Relaxed structures: CaYSeS

In CaYSeS, every Y atom was replaced by Sc, In or Bi. Each began in the structure of CaYSeS, and the atoms and the lattice relaxed within its symmetry.

CaYSeS (R3m), relaxed in PBEsol (GPAW):
{"group": "R3m", "cell": {"a": 3.963, "c": 19.826}, "sites": [["Ca", "3a", 0, 0, 0.0002], ["S", "3a", 0, 0, 0.2531], ["Se", "3a", 0, 0, 0.7563], ["Y", "3a", 0, 0, 0.509]]}

CaYSeS (R3m), relaxed in optB86b-vdW (VASP):
{"group": "R3m", "cell": {"a": 3.989, "c": 19.942}, "sites": [["Ca", "3a", 0, 0, 0.0002], ["S", "3a", 0, 0, 0.2535], ["Se", "3a", 0, 0, 0.756], ["Y", "3a", 0, 0, 0.509]]}

CaYSeS (R3m), relaxed in BEEF-vdW (VASP):
{"group": "R3m", "cell": {"a": 4.037, "c": 20.215}, "sites": [["Ca", "3a", 0, 0, 0], ["S", "3a", 0, 0, 0.7469], ["Se", "3a", 0, 0, 0.2435], ["Y", "3a", 0, 0, 0.4908]]}

CaYSeS (R3m), relaxed in LDA (SIESTA):
{"group": "R3m", "cell": {"a": 3.925, "c": 19.625}, "sites": [["Ca", "3a", 0, 0, 0.0002], ["S", "3a", 0, 0, 0.7464], ["Se", "3a", 0, 0, 0.2441], ["Y", "3a", 0, 0, 0.4906]]}

CaScSeS (R3m), relaxed in PBEsol (GPAW):
{"group": "R3m", "cell": {"a": 3.842, "c": 19.366}, "sites": [["Ca", "3a", 0, 0, 0.0001], ["S", "3a", 0, 0, 0.7516], ["Sc", "3a", 0, 0, 0.4908], ["Se", "3a", 0, 0, 0.2388]]}

CaScSeS (R3m), relaxed in BEEF-vdW (VASP):
{"group": "R3m", "cell": {"a": 3.924, "c": 19.714}, "sites": [["Ca", "3a", 0, 0, 0.0002], ["S", "3a", 0, 0, 0.7513], ["Sc", "3a", 0, 0, 0.4908], ["Se", "3a", 0, 0, 0.2389]]}

CaScSeS (R3m), relaxed in LDA (SIESTA):
{"group": "R3m", "cell": {"a": 3.795, "c": 19.165}, "sites": [["Ca", "3a", 0, 0, 0.9995], ["S", "3a", 0, 0, 0.2486], ["Sc", "3a", 0, 0, 0.5098], ["Se", "3a", 0, 0, 0.7609]]}

CaInSeS (R3m), unstable to distortion according to a learned potential, relaxed in PBEsol (GPAW):
{"group": "R3m", "cell": {"a": 4.021, "c": 20.481}, "sites": [["Ca", "3a", 0, 0, 0.9998], ["In", "3a", 0, 0, 0.4935], ["S", "3a", 0, 0, 0.7431], ["Se", "3a", 0, 0, 0.2449]]}

CaInSeS (R3m), unstable to distortion according to a learned potential, relaxed in BEEF-vdW (VASP):
{"group": "R3m", "cell": {"a": 4.161, "c": 20.843}, "sites": [["Ca", "3a", 0, 0, 0.9993], ["In", "3a", 0, 0, 0.5059], ["S", "3a", 0, 0, 0.2597], ["Se", "3a", 0, 0, 0.7538]]}

CaInSeS (R3m), unstable to distortion according to a learned potential, relaxed in LDA (SIESTA):
{"group": "R3m", "cell": {"a": 3.998, "c": 20.298}, "sites": [["Ca", "3a", 0, 0, 0.0004], ["In", "3a", 0, 0, 0.5068], ["S", "3a", 0, 0, 0.2577], ["Se", "3a", 0, 0, 0.7538]]}

CaBiSeS (R3m), unstable to distortion according to a learned potential, relaxed in PBEsol (GPAW):
{"group": "R3m", "cell": {"a": 4.384, "c": 18.427}, "sites": [["Bi", "3a", 0, 0, 0.4915], ["Ca", "3a", 0, 0, 0.0007], ["S", "3a", 0, 0, 0.7452], ["Se", "3a", 0, 0, 0.2439]]}

CaBiSeS (R3m), unstable to distortion according to a learned potential, relaxed in optB86b-vdW (VASP):
{"group": "R3m", "cell": {"a": 4.415, "c": 18.522}, "sites": [["Bi", "3a", 0, 0, 0.5083], ["Ca", "3a", 0, 0, 0.9992], ["S", "3a", 0, 0, 0.2559], ["Se", "3a", 0, 0, 0.7554]]}

CaBiSeS (R3m), unstable to distortion according to a learned potential, relaxed in BEEF-vdW (VASP):
{"group": "R3m", "cell": {"a": 4.468, "c": 19.091}, "sites": [["Bi", "3a", 0, 0, 0.4932], ["Ca", "3a", 0, 0, 0.002], ["S", "3a", 0, 0, 0.743], ["Se", "3a", 0, 0, 0.2431]]}

CaBiSeS (R3m), unstable to distortion according to a learned potential, relaxed in LDA (SIESTA):
{"group": "R3m", "cell": {"a": 4.376, "c": 18.085}, "sites": [["Bi", "3a", 0, 0, 0.4905], ["Ca", "3a", 0, 0, 0.0007], ["S", "3a", 0, 0, 0.7436], ["Se", "3a", 0, 0, 0.2465]]}

CaScSeS (R3m), held on the lattice of CaYSeS, relaxed in r2SCAN (VASP):
{"group": "R3m", "cell": {"a": 4.015, "c": 20.038}, "sites": [["Ca", "3a", 0, 0, 0], ["S", "3a", 0, 0, 0.2482], ["Sc", "3a", 0, 0, 0.5089], ["Se", "3a", 0, 0, 0.7615]]}

CaScSeS (R3m), held on the lattice of CaYSeS, relaxed in PBEsol (GPAW):
{"group": "R3m", "cell": {"a": 3.963, "c": 19.826}, "sites": [["Ca", "3a", 0, 0, 0.0003], ["S", "3a", 0, 0, 0.7522], ["Sc", "3a", 0, 0, 0.4908], ["Se", "3a", 0, 0, 0.2381]]}

CaScSeS (R3m), held on the lattice of CaYSeS, relaxed in BEEF-vdW (VASP):
{"group": "R3m", "cell": {"a": 4.037, "c": 20.215}, "sites": [["Ca", "3a", 0, 0, 0.0004], ["S", "3a", 0, 0, 0.7516], ["Sc", "3a", 0, 0, 0.4909], ["Se", "3a", 0, 0, 0.2384]]}

CaScSeS (R3m), held on the lattice of CaYSeS, relaxed in LDA (SIESTA):
{"group": "R3m", "cell": {"a": 3.925, "c": 19.625}, "sites": [["Ca", "3a", 0, 0, 0.9992], ["S", "3a", 0, 0, 0.2479], ["Sc", "3a", 0, 0, 0.5099], ["Se", "3a", 0, 0, 0.7617]]}
